Relaxed structures from a DFT study of Ga on Zr's site in ZrO2 (P42/nmc)

They can include metastable forms and reference structures, such as a clean host or a free molecule. Learned potentials proposed many of the starting structures, and made any amorphous part.

A periodic cell (GaO40Zr19, charge -1), relaxed in r2SCAN:
60
Lattice="3.6008 7.2017 -5.2272 3.6008 7.2017 5.2272 7.2017 -3.6008 -5.2272" pbc="T T T"
O 9.925 2.77 -8.115
O 8.104 4.473 -7.578
Zr 6.348 4.502 -6.55
Zr 9.982 4.503 -6.528
O 6.333 2.744 -5.512
O 9.878 2.655 -5.513
O 6.302 6.287 -5.528
O 9.881 6.348 -5.52
O 13.477 9.901 -5.494
O 8.051 0.89 -4.957
O 4.407 4.474 -4.956
O 8.157 4.507 -4.957
O 11.774 8.078 -4.957
O 8.064 8.119 -4.928
Zr 8.111 -0.907 -3.925
Zr 4.497 2.691 -3.922
Zr 8.105 2.698 -3.92
Zr 4.51 6.276 -3.915
Zr 8.096 6.303 -3.923
Zr 11.678 6.291 -3.93
Zr 8.095 9.924 -3.915
Zr 11.704 9.898 -3.922
O 6.303 6.05 -2.975
O 6.303 10.15 -2.974
O 6.329 -0.995 -2.889
O 9.914 2.645 -2.888
O 2.683 2.659 -2.917
O 6.294 2.754 -2.888
O 9.88 6.398 -2.889
O 9.882 9.83 -2.887
O 4.518 0.897 -2.317
O 8.059 0.931 -2.332
O 4.453 4.475 -2.324
O 8.15 4.472 -2.332
O 4.668 8.095 -2.286
O 7.94 8.104 -2.285
O 11.706 8.132 -2.349
O 8.155 11.726 -2.324
Zr 2.704 0.898 -1.31
Zr 6.304 0.94 -1.293
Zr 2.66 4.499 -1.323
Zr 9.906 4.456 -1.295
Zr 6.302 4.577 -1.318
Ga 6.304 8.1 -1.307
Zr 9.826 8.096 -1.3
Zr 6.307 11.625 -1.319
O 2.705 2.712 -0.301
O 6.335 2.698 -0.268
O 9.93 6.249 -0.293
O 6.308 6.462 -0.333
O 6.3 9.738 -0.334
O 0.94 0.88 0.299
O 4.598 4.523 0.271
O 8.034 4.52 0.271
O 4.257 8.1 0.354
O 8.351 8.1 0.356
Zr 4.506 6.306 1.306
Zr 8.127 6.307 1.297
O 6.322 6.341 2.309
O 4.49 8.105 2.909

A periodic cell (GaO40Zr19, charge +1), relaxed in r2SCAN:
60
Lattice="3.6008 7.2017 -5.2272 3.6008 7.2017 5.2272 7.2017 -3.6008 -5.2272" pbc="T T T"
O 9.983 2.91 -8.107
O 7.99 4.465 -7.645
Zr 6.226 4.495 -6.567
Zr 9.69 4.527 -6.502
O 6.319 2.732 -5.536
O 9.884 2.692 -5.481
O 6.261 6.277 -5.535
O 9.878 6.355 -5.496
O 13.532 9.866 -5.525
O 8.056 0.959 -5.06
O 4.466 4.435 -5.054
O 8.118 4.539 -5.008
O 8.032 8.128 -4.98
O 11.774 8.102 -5.03
Zr 8.079 -0.795 -4.035
Zr 4.501 6.187 -4.02
Zr 11.718 9.932 -3.952
Zr 4.505 2.675 -3.94
Zr 8.092 2.727 -3.945
Zr 8.063 6.355 -3.899
Zr 11.721 6.405 -3.898
Zr 8.029 9.881 -3.911
O 6.377 -1.162 -2.898
O 2.716 2.645 -2.888
O 9.883 2.673 -2.894
O 6.296 2.763 -2.902
O 6.238 6.242 -2.921
O 9.904 6.438 -2.914
O 9.871 9.81 -2.932
O 6.217 9.975 -2.925
O 4.54 0.829 -2.362
O 8.026 0.906 -2.429
O 4.467 4.499 -2.421
O 8.129 4.55 -2.389
O 11.783 8.15 -2.437
O 8.073 11.689 -2.425
O 8.005 8.111 -2.332
Zr 6.299 4.575 -1.358
Zr 9.914 8.119 -1.36
Zr 6.236 11.588 -1.355
Zr 2.696 0.9 -1.329
Zr 6.3 0.949 -1.29
Zr 2.732 4.535 -1.322
Zr 9.889 4.46 -1.306
O 4.637 8.079 -1.177
Ga 6.632 8.073 -1.072
O 2.667 2.738 -0.307
O 6.357 2.72 -0.295
O 9.973 6.286 -0.324
O 6.356 9.796 -0.262
O 6.393 6.357 -0.249
O 4.536 4.488 0.2
O 8.148 4.501 0.222
O 4.426 8.1 0.298
O 8.255 8.075 0.279
O 0.963 0.89 0.415
Zr 4.489 6.188 1.324
Zr 8.114 6.264 1.302
O 6.282 6.311 2.33
O 4.472 8.118 2.858

A periodic cell (GaO40Zr19, atomic moments summing to 0.9 μB), relaxed in r2SCAN:
60
Lattice="3.6008 7.2017 -5.2272 3.6008 7.2017 5.2272 7.2017 -3.6008 -5.2272" pbc="T T T"
O 9.931 2.811 -8.105
O 8.059 4.47 -7.604
Zr 6.302 4.502 -6.554
Zr 9.86 4.516 -6.495
O 6.321 2.738 -5.519
O 9.872 2.663 -5.5
O 6.28 6.284 -5.535
O 9.874 6.369 -5.508
O 13.529 9.901 -5.498
O 8.043 0.933 -5.004
O 4.427 4.441 -5.007
O 8.154 4.526 -4.98
O 8.046 8.128 -4.96
O 11.793 8.099 -4.989
O 4.592 8.09 -4.717
Zr 8.102 -0.807 -3.948
Zr 4.499 2.662 -3.936
Zr 8.103 2.727 -3.929
Zr 4.499 6.189 -3.942
Zr 8.084 6.334 -3.922
Zr 11.696 6.347 -3.922
Zr 8.079 9.915 -3.925
Zr 11.705 9.915 -3.93
O 6.292 6.073 -2.965
O 6.294 10.125 -2.962
O 6.335 -1.038 -2.882
O 2.69 2.645 -2.92
O 9.905 2.643 -2.892
O 6.29 2.76 -2.895
O 9.881 6.404 -2.898
O 9.878 9.816 -2.902
O 8.044 0.918 -2.37
O 4.446 4.485 -2.368
O 8.145 4.475 -2.356
O 11.727 8.125 -2.39
O 8.142 11.732 -2.373
O 4.524 0.888 -2.344
O 7.961 8.099 -2.32
O 4.688 8.093 -1.986
Zr 2.709 0.906 -1.309
Zr 6.297 0.947 -1.3
Zr 2.675 4.513 -1.325
Zr 9.878 4.462 -1.296
Zr 6.292 4.568 -1.341
Zr 9.857 8.097 -1.325
Zr 6.294 11.628 -1.341
Ga 6.449 8.089 -1.201
O 2.678 2.728 -0.309
O 6.34 2.704 -0.276
O 9.97 6.258 -0.295
O 6.313 6.422 -0.308
O 6.307 9.758 -0.314
O 4.574 4.509 0.233
O 8.074 4.517 0.244
O 4.278 8.105 0.344
O 8.296 8.077 0.302
Zr 4.51 6.256 1.31
Zr 8.123 6.29 1.3
O 6.317 6.345 2.307
O 4.48 8.105 2.951

A periodic cell (GaO40Zr19, charge -3), relaxed in r2SCAN:
60
Lattice="3.6008 7.2017 -5.2272 3.6008 7.2017 5.2272 7.2017 -3.6008 -5.2272" pbc="T T T"
O 9.872 2.518 -8.135
O 8.184 4.563 -7.566
Zr 6.366 4.52 -6.494
Zr 9.945 4.543 -6.49
O 6.412 2.69 -5.548
O 9.8 2.728 -5.544
O 6.373 6.34 -5.482
O 9.827 6.354 -5.531
O 13.56 9.831 -5.495
O 8.083 8.163 -5.023
O 8.137 0.884 -4.908
O 4.692 4.497 -4.923
O 8.077 4.531 -4.911
O 11.514 8.142 -4.922
Zr 8.111 -0.969 -3.93
Zr 4.43 2.699 -3.906
Zr 8.104 2.705 -3.915
Zr 4.491 6.304 -3.905
Zr 11.703 6.322 -3.924
Zr 8.096 6.382 -3.93
Zr 8.111 9.912 -3.909
Zr 11.705 9.913 -3.916
O 6.317 -0.7 -2.914
O 6.279 2.68 -2.923
O 9.928 2.74 -2.921
O 9.892 6.121 -2.911
O 6.299 6.161 -2.916
O 6.306 10.054 -2.911
O 9.933 10.097 -2.908
O 2.652 2.686 -2.81
O 4.311 8.1 -2.528
O 8.293 8.123 -2.528
O 4.471 0.974 -2.354
O 8.123 1.023 -2.281
O 4.459 4.436 -2.302
O 8.087 4.404 -2.288
O 11.625 8.052 -2.336
O 8.148 11.79 -2.303
Zr 2.703 0.906 -1.302
Zr 6.292 0.971 -1.342
Zr 9.915 4.45 -1.343
Zr 2.642 4.5 -1.263
Zr 6.271 4.552 -1.343
Ga 6.304 8.118 -1.301
Zr 9.862 8.076 -1.266
Zr 6.338 11.671 -1.341
O 2.637 2.675 -0.254
O 6.251 2.791 -0.269
O 9.987 6.267 -0.304
O 6.314 6.119 -0.077
O 6.292 10.103 -0.077
O 0.926 0.853 0.204
O 4.312 4.52 0.306
O 8.293 4.481 0.3
O 4.36 8.117 0.307
O 8.242 8.105 0.304
Zr 4.576 6.318 1.322
Zr 8.105 6.301 1.304
O 6.356 6.331 2.417
O 4.537 8.046 2.874

A periodic cell (GaO40Zr19, charge -2, atomic moments summing to 0.8 μB), relaxed in r2SCAN:
60
Lattice="3.6008 7.2017 -5.2272 3.6008 7.2017 5.2272 7.2017 -3.6008 -5.2272" pbc="T T T"
O 9.902 2.675 -8.115
O 8.135 4.517 -7.568
Zr 6.352 4.508 -6.522
Zr 9.973 4.528 -6.526
O 6.361 2.716 -5.52
O 9.85 2.702 -5.52
O 6.319 6.317 -5.505
O 9.873 6.349 -5.52
O 13.514 9.88 -5.493
O 8.084 8.133 -4.958
O 8.109 0.89 -4.931
O 4.53 4.495 -4.942
O 8.1 4.526 -4.931
O 11.671 8.113 -4.945
Zr 8.114 -0.92 -3.913
Zr 4.476 2.698 -3.92
Zr 8.103 2.707 -3.916
Zr 4.508 6.299 -3.901
Zr 8.093 6.335 -3.913
Zr 11.694 6.303 -3.931
Zr 8.095 9.92 -3.901
Zr 11.704 9.91 -3.916
O 6.319 -0.864 -2.892
O 2.679 2.687 -2.874
O 6.286 2.705 -2.901
O 9.922 2.714 -2.901
O 6.301 6.144 -2.923
O 9.889 6.284 -2.89
O 9.906 9.943 -2.888
O 6.303 10.075 -2.921
O 4.536 8.105 -2.368
O 8.071 8.117 -2.366
O 4.496 0.923 -2.329
O 8.098 0.968 -2.312
O 4.463 4.477 -2.314
O 8.111 4.455 -2.313
O 11.674 8.104 -2.34
O 8.143 11.744 -2.314
Zr 2.704 0.909 -1.304
Zr 6.305 0.958 -1.311
Zr 2.654 4.511 -1.295
Zr 9.903 4.462 -1.311
Zr 6.285 4.578 -1.308
Ga 6.304 8.112 -1.303
Zr 9.836 8.093 -1.299
Zr 6.322 11.643 -1.307
O 2.691 2.701 -0.277
O 6.299 2.74 -0.265
O 9.938 6.271 -0.292
O 6.309 6.343 -0.24
O 6.299 9.879 -0.238
O 0.924 0.885 0.266
O 4.476 4.524 0.285
O 8.137 4.507 0.281
O 4.338 8.112 0.315
O 8.267 8.109 0.315
Zr 4.53 6.32 1.307
Zr 8.115 6.316 1.296
O 6.326 6.332 2.353
O 4.511 8.099 2.899

A periodic cell (GaO40Zr19, charge +1), relaxed in r2SCAN:
60
Lattice="3.6008 7.2017 -5.2272 3.6008 7.2017 5.2272 7.2017 -3.6008 -5.2272" pbc="T T T"
O 9.816 2.769 -8.003
O 8.07 4.455 -7.56
Zr 6.31 4.376 -6.602
Zr 9.975 4.445 -6.473
O 6.261 6.247 -5.547
O 9.91 2.6 -5.422
O 6.322 2.724 -5.428
O 9.93 6.346 -5.429
O 13.47 9.917 -5.437
O 8.237 4.481 -4.965
O 8.045 8.087 -4.974
O 7.996 0.865 -4.914
O 4.328 4.432 -4.942
O 11.834 8.044 -4.912
O 6.308 6.162 -4.068
Zr 4.23 6.299 -3.953
Zr 8.096 -0.938 -3.894
Zr 4.597 2.648 -3.933
Zr 8.118 2.672 -3.914
Zr 11.826 6.236 -3.909
Zr 8.4 6.296 -3.922
Zr 11.622 9.842 -3.86
Zr 8.021 9.856 -3.891
O 6.277 10.043 -2.88
O 6.345 -1.033 -2.801
O 2.808 2.726 -2.829
O 6.325 2.789 -2.787
O 9.877 2.794 -2.829
O 10.05 6.364 -2.776
O 9.81 9.813 -2.793
O 4.556 0.888 -2.343
O 8.083 0.935 -2.313
O 4.598 4.769 -2.313
O 8.05 4.768 -2.314
O 4.681 7.919 -2.31
O 7.938 7.925 -2.317
O 11.735 8.16 -2.289
O 8.095 11.74 -2.317
Zr 6.323 0.893 -1.298
Zr 2.754 1.003 -1.318
Zr 2.75 4.531 -1.325
Zr 9.927 4.487 -1.31
Ga 6.309 8.049 -1.293
Zr 6.33 4.448 -1.16
Zr 9.855 8.03 -1.237
Zr 6.297 11.567 -1.249
O 6.308 6.406 -0.324
O 6.277 9.668 -0.282
O 6.348 2.614 -0.176
O 2.722 2.745 -0.243
O 9.87 6.22 -0.207
O 0.915 0.899 0.248
O 4.615 4.46 0.312
O 8.001 4.465 0.316
O 8.321 8.078 0.347
O 4.267 8.072 0.364
Zr 4.507 6.285 1.344
Zr 8.12 6.264 1.328
O 6.321 6.313 2.394
O 4.559 8.127 2.902

A periodic cell (GaO96Zr47, charge -1), relaxed in r2SCAN:
144
Lattice="0 -7.2017 10.4544 7.2017 -10.8025 0 7.2017 10.8025 0" pbc="T T T"
O 4.503 -6.306 0.282
O 8.099 -6.301 0.27
O 4.505 -2.701 0.267
O 8.1 -2.697 0.295
O 11.703 -2.697 0.294
O 0.898 0.897 0.286
O 4.503 0.902 0.286
O 8.1 0.899 0.276
O 11.704 0.899 0.276
O 4.504 4.504 0.27
O 8.1 4.496 0.281
O 8.098 8.098 0.265
Zr 8.122 -8.103 1.307
Zr 4.499 -4.496 1.308
Zr 8.105 -4.509 1.313
Zr 11.701 -4.507 1.314
Zr 0.919 -0.905 1.308
Zr 4.482 -0.9 1.308
Zr 8.091 -0.887 1.326
Zr 11.713 -0.887 1.326
Zr 4.481 2.705 1.307
Zr 8.091 2.687 1.32
Zr 11.712 2.688 1.32
Zr 8.104 6.304 1.308
O 6.332 -8.16 2.341
O 9.902 -7.874 2.264
O 2.7 -4.513 2.332
O 6.301 -4.502 2.333
O 9.903 -4.492 2.339
O 2.701 -1.128 2.261
O 9.903 -0.889 2.332
O 6.27 -0.842 2.346
O 13.535 -0.842 2.346
O 6.27 2.642 2.342
O 9.902 2.689 2.327
O 6.302 6.3 2.334
O 8.261 -9.904 2.935
O 4.508 -6.321 2.882
O 8.076 -6.27 2.904
O 0.874 -2.734 2.901
O 4.527 -2.734 2.9
O 8.095 -2.683 2.892
O 11.71 -2.683 2.892
O 4.341 0.9 2.935
O 8.091 0.899 2.899
O 11.713 0.899 2.899
O 4.527 4.533 2.905
O 8.094 4.481 2.883
Zr 6.377 -9.904 3.92
Zr 9.902 -6.395 3.921
Zr 2.7 -6.275 3.931
Zr 6.293 -6.294 3.916
Zr 6.308 -2.709 3.917
Zr 9.902 -2.729 3.937
Zr 13.497 -2.709 3.919
Zr 2.701 -2.608 3.917
Ga 2.701 0.9 3.915
Zr 6.225 0.898 3.92
Zr 9.902 0.898 3.909
Zr 6.31 4.508 3.918
O 6.253 -11.736 4.938
O 9.902 -8.27 4.909
O 6.253 -8.069 4.936
O 2.7 -4.47 4.93
O 9.903 -4.533 4.939
O 6.35 -0.934 4.938
O 9.903 -0.907 4.946
O 2.701 -0.733 4.908
O 6.349 2.732 4.936
O 9.901 2.705 4.937
O 6.302 -4.502 4.965
O 13.504 -4.502 4.966
O 4.502 -9.903 5.504
O 4.47 -6.28 5.503
O 8.15 -6.337 5.5
O 11.654 -6.337 5.499
O 0.948 -2.666 5.495
O 4.453 -2.666 5.495
O 8.133 -2.723 5.51
O 11.672 -2.724 5.51
O 8.1 0.898 5.503
O 8.132 4.522 5.504
O 7.859 -9.903 5.577
O 4.744 0.9 5.577
Zr 8.099 -11.681 6.536
Zr 4.501 -8.102 6.512
Zr 8.094 -8.126 6.535
Zr 11.705 -8.126 6.535
Zr 0.909 -4.479 6.524
Zr 4.492 -4.479 6.525
Zr 8.113 -4.523 6.531
Zr 11.691 -4.522 6.531
Zr 4.509 -0.879 6.535
Zr 8.104 -0.902 6.518
Zr 11.704 -0.901 6.517
Zr 8.098 2.7 6.511
O 2.699 -8.099 7.547
O 6.297 -11.712 7.568
O 9.905 -11.712 7.553
O 6.295 -8.095 7.569
O 9.899 -8.099 7.555
O 2.7 -4.491 7.553
O 6.302 -4.501 7.555
O 9.902 -4.515 7.568
O 13.502 -4.501 7.556
O 6.309 -0.909 7.569
O 9.903 -0.899 7.561
O 6.305 2.706 7.568
O 8.099 -13.509 8.114
O 4.501 -9.901 8.111
O 8.111 -9.904 8.142
O 0.899 -6.293 8.114
O 4.501 -6.292 8.114
O 8.098 -6.299 8.119
O 11.705 -6.301 8.119
O 4.505 -2.706 8.114
O 8.107 -2.712 8.118
O 11.698 -2.712 8.119
O 4.492 0.899 8.141
O 8.102 0.9 8.111
Zr 6.297 -13.505 9.147
Zr 2.7 -9.906 9.137
Zr 2.699 -6.304 9.126
Zr 6.297 -6.302 9.148
Zr 9.901 -6.301 9.147
Zr 13.505 -6.304 9.148
Zr 2.701 -2.701 9.14
Zr 6.307 -2.702 9.146
Zr 6.295 -9.903 9.152
Zr 9.902 -9.898 9.172
Zr 9.903 -2.705 9.15
Zr 6.307 0.899 9.151
O 6.298 -15.305 10.177
O 6.301 -11.703 10.178
O 9.902 -11.705 10.179
O 2.7 -8.094 10.152
O 6.303 -8.103 10.182
O 9.902 -8.098 10.183
O 13.501 -8.105 10.182
O 2.701 -4.511 10.153
O 6.304 -4.501 10.177
O 9.902 -4.505 10.18
O 6.303 -0.901 10.178
O 9.902 -0.902 10.175

A periodic cell (GaO96Zr47, charge +1), relaxed in r2SCAN:
144
Lattice="0 -7.2017 10.4544 7.2017 -10.8025 0 7.2017 10.8025 0" pbc="T T T"
O 8.099 -6.218 0.212
O 8.104 -2.676 0.221
O 8.115 0.904 0.247
O 8.098 8.008 0.214
O 4.55 -6.314 0.268
O 4.476 -2.683 0.258
O 11.737 -2.69 0.278
O 4.453 0.898 0.295
O 11.757 0.897 0.264
O 4.457 4.482 0.269
O 8.106 4.475 0.254
O 0.94 0.895 0.521
Zr 8.103 -7.977 1.242
Zr 0.901 -1.034 1.241
Zr 4.497 -4.488 1.268
Zr 11.699 -4.51 1.28
Zr 8.098 -4.441 1.311
Zr 4.428 -0.902 1.338
Zr 8.08 -0.889 1.3
Zr 11.722 -0.896 1.324
Zr 4.426 2.695 1.344
Zr 8.078 2.685 1.312
Zr 11.72 2.692 1.321
Zr 8.095 6.242 1.323
O 9.825 -8.031 2.336
O 2.712 -4.557 2.322
O 6.28 -4.471 2.326
O 9.909 -4.449 2.326
O 2.625 -0.975 2.333
O 6.264 -0.864 2.331
O 9.887 -0.923 2.319
O 6.264 2.662 2.337
O 9.888 2.719 2.319
O 6.282 6.267 2.337
O 6.384 -8.306 2.372
O 13.586 -0.706 2.377
O 8.067 -6.266 2.846
O 0.867 -2.742 2.849
O 4.548 -6.388 2.876
O 4.481 -2.684 2.879
O 8.084 -2.688 2.856
O 11.75 -2.624 2.876
O 4.41 0.9 2.937
O 8.081 0.897 2.853
O 11.609 0.899 2.856
O 4.481 4.478 2.89
O 8.084 4.486 2.892
Zr 9.883 -6.388 3.919
Zr 2.713 -6.289 3.914
Zr 6.308 -6.295 3.93
Zr 6.286 -2.703 3.899
Zr 9.909 -2.718 3.904
Zr 13.508 -2.714 3.935
Zr 2.686 -2.625 3.916
Zr 6.277 0.901 3.916
Zr 9.83 0.901 3.913
Zr 6.279 4.5 3.917
Zr 6.098 -9.902 3.974
O 8.254 -9.907 4.042
Ga 3.037 0.896 4.194
O 2.709 -4.479 4.923
O 6.33 -4.506 4.949
O 9.908 -4.527 4.921
O 6.336 -0.919 4.94
O 9.923 -0.894 4.941
O 9.922 2.694 4.944
O 6.274 -11.74 4.988
O 9.978 -8.185 5.008
O 6.277 -8.066 4.987
O 13.521 -4.5 4.96
O 2.778 -0.827 5.005
O 6.329 2.715 4.95
O 4.537 -9.901 5.479
O 8.026 -9.905 5.507
O 4.479 -6.28 5.495
O 8.153 -6.307 5.47
O 11.709 -6.307 5.497
O 0.947 -2.704 5.466
O 4.514 -2.702 5.487
O 8.141 -2.7 5.472
O 11.679 -2.724 5.488
O 4.637 0.896 5.547
O 8.107 0.901 5.468
O 8.139 4.499 5.529
Zr 4.504 -8.075 6.532
Zr 0.917 -4.519 6.54
Zr 4.497 -4.491 6.527
Zr 8.123 -4.472 6.511
Zr 11.711 -4.513 6.526
Zr 4.522 -0.926 6.55
Zr 8.113 -0.898 6.511
Zr 11.712 -0.928 6.525
Zr 8.111 2.685 6.536
Zr 8.124 -11.808 6.584
Zr 11.73 -8.085 6.555
Zr 8.127 -8.004 6.588
O 6.312 -11.723 7.575
O 9.919 -11.736 7.593
O 2.706 -8.098 7.562
O 6.31 -8.088 7.576
O 9.923 -8.075 7.598
O 2.712 -4.492 7.565
O 6.314 -4.519 7.553
O 9.912 -4.524 7.561
O 13.513 -4.49 7.564
O 6.331 -0.903 7.569
O 9.906 -0.898 7.555
O 6.326 2.705 7.583
O 8.116 -9.899 8.025
O 8.111 -13.486 8.079
O 4.517 -9.905 8.086
O 4.5 -6.311 8.12
O 8.11 -6.327 8.094
O 11.729 -6.304 8.116
O 4.523 -2.703 8.102
O 8.116 -2.728 8.091
O 11.702 -2.692 8.095
O 4.5 0.892 8.122
O 8.115 0.898 8.079
O 0.909 -6.282 8.199
Zr 6.295 -13.48 9.138
Zr 2.718 -9.933 9.118
Zr 6.311 -9.878 9.125
Zr 9.908 -9.882 9.145
Zr 2.726 -2.676 9.145
Zr 6.319 -2.728 9.142
Zr 9.912 -2.722 9.14
Zr 6.313 0.868 9.131
Zr 2.722 -6.308 9.179
Zr 6.304 -6.301 9.151
Zr 9.922 -6.302 9.153
Zr 13.494 -6.305 9.184
O 6.353 -15.285 10.184
O 6.28 -11.67 10.166
O 9.928 -11.675 10.177
O 2.652 -8.128 10.167
O 6.297 -8.094 10.177
O 9.939 -8.094 10.191
O 13.553 -8.129 10.188
O 2.652 -4.487 10.172
O 6.29 -4.512 10.183
O 9.95 -4.509 10.183
O 6.273 -0.936 10.175
O 9.938 -0.93 10.163

A periodic cell (GaO96Zr47, atomic moments summing to 0.9 μB), relaxed in r2SCAN:
144
Lattice="0 -7.2017 10.4544 7.2017 -10.8025 0 7.2017 10.8025 0" pbc="T T T"
O 8.105 -6.256 0.248
O 8.105 8.042 0.249
O 4.532 -6.322 0.281
O 4.5 -2.706 0.263
O 8.104 -2.688 0.268
O 11.728 -2.69 0.29
O 4.484 0.892 0.291
O 8.107 0.895 0.268
O 11.736 0.896 0.273
O 4.493 4.493 0.272
O 8.104 4.477 0.28
O 0.957 0.894 0.535
Zr 8.115 -8.005 1.31
Zr 4.5 -4.504 1.299
Zr 8.107 -4.472 1.317
Zr 11.704 -4.508 1.303
Zr 0.913 -1.009 1.311
Zr 4.468 -0.912 1.318
Zr 8.09 -0.891 1.321
Zr 11.718 -0.894 1.334
Zr 4.469 2.698 1.32
Zr 8.086 2.678 1.324
Zr 11.716 2.686 1.329
Zr 8.104 6.262 1.323
O 9.894 -7.909 2.296
O 2.705 -4.531 2.338
O 6.301 -4.503 2.335
O 9.906 -4.488 2.338
O 2.693 -1.107 2.295
O 6.271 -0.857 2.346
O 9.898 -0.907 2.331
O 6.271 2.64 2.35
O 9.897 2.694 2.332
O 6.3 6.288 2.341
O 6.338 -8.214 2.365
O 13.541 -0.803 2.369
O 4.518 -6.344 2.887
O 8.071 -6.284 2.888
O 0.871 -2.733 2.888
O 4.523 -2.739 2.898
O 8.093 -2.692 2.881
O 11.723 -2.672 2.888
O 4.37 0.891 2.94
O 8.09 0.893 2.887
O 11.671 0.895 2.892
O 4.525 4.521 2.903
O 8.093 4.476 2.903
O 8.291 -9.909 3.276
Zr 9.905 -6.385 3.927
Zr 2.707 -6.289 3.94
Zr 6.293 -6.291 3.929
Zr 6.306 -2.711 3.917
Zr 9.905 -2.723 3.929
Zr 13.496 -2.721 3.93
Zr 2.704 -2.63 3.924
Zr 6.246 0.894 3.928
Zr 9.872 0.897 3.913
Zr 6.302 4.5 3.931
Zr 6.256 -9.906 3.97
Ga 2.849 0.895 4.053
O 2.703 -4.487 4.941
O 9.911 -4.524 4.939
O 6.344 -0.934 4.949
O 6.261 -11.756 4.965
O 9.934 -8.236 4.953
O 6.265 -8.058 4.965
O 6.319 -4.505 4.967
O 13.516 -4.507 4.975
O 9.923 -0.899 4.951
O 2.727 -0.779 4.953
O 6.342 2.72 4.955
O 9.919 2.69 4.952
O 4.556 -9.907 5.496
O 4.474 -6.282 5.508
O 8.163 -6.325 5.494
O 11.677 -6.328 5.503
O 0.955 -2.689 5.494
O 4.474 -2.684 5.496
O 8.147 -2.715 5.502
O 11.677 -2.728 5.504
O 8.105 0.896 5.498
O 7.911 -9.907 5.557
O 4.688 0.894 5.56
O 8.142 4.505 5.553
Zr 8.114 -11.726 6.545
Zr 4.512 -8.096 6.527
Zr 8.114 -8.088 6.545
Zr 11.722 -8.118 6.545
Zr 4.497 -4.486 6.535
Zr 8.12 -4.507 6.531
Zr 11.703 -4.521 6.532
Zr 4.52 -0.898 6.544
Zr 8.115 -0.904 6.526
Zr 11.718 -0.916 6.526
Zr 8.113 2.683 6.545
Zr 0.916 -4.492 6.55
O 6.309 -11.715 7.573
O 9.912 -11.719 7.569
O 2.713 -8.101 7.563
O 6.309 -8.094 7.573
O 9.914 -8.092 7.571
O 2.711 -4.497 7.569
O 6.311 -4.511 7.559
O 9.911 -4.519 7.572
O 13.507 -4.503 7.569
O 6.323 -0.907 7.575
O 9.912 -0.903 7.564
O 6.318 2.704 7.584
O 8.109 -13.499 8.101
O 4.512 -9.907 8.102
O 8.116 -9.901 8.107
O 4.505 -6.303 8.12
O 8.108 -6.314 8.108
O 11.712 -6.304 8.121
O 4.515 -2.707 8.113
O 8.117 -2.721 8.116
O 11.706 -2.71 8.114
O 4.504 0.897 8.135
O 8.111 0.896 8.105
O 0.907 -6.293 8.225
Zr 6.305 -13.499 9.146
Zr 2.714 -9.924 9.134
Zr 6.304 -9.899 9.145
Zr 6.309 -6.31 9.147
Zr 2.713 -2.694 9.146
Zr 6.314 -2.72 9.148
Zr 9.912 -9.892 9.16
Zr 2.73 -6.312 9.177
Zr 9.904 -6.305 9.152
Zr 13.48 -6.307 9.174
Zr 9.915 -2.717 9.152
Zr 6.314 0.885 9.154
O 6.352 -15.303 10.19
O 6.295 -11.692 10.176
O 9.922 -11.691 10.179
O 2.681 -8.121 10.166
O 6.302 -8.103 10.185
O 9.918 -8.096 10.187
O 13.553 -8.112 10.195
O 2.679 -4.498 10.168
O 6.301 -4.514 10.184
O 9.922 -4.514 10.187
O 6.294 -0.923 10.181
O 9.927 -0.922 10.178
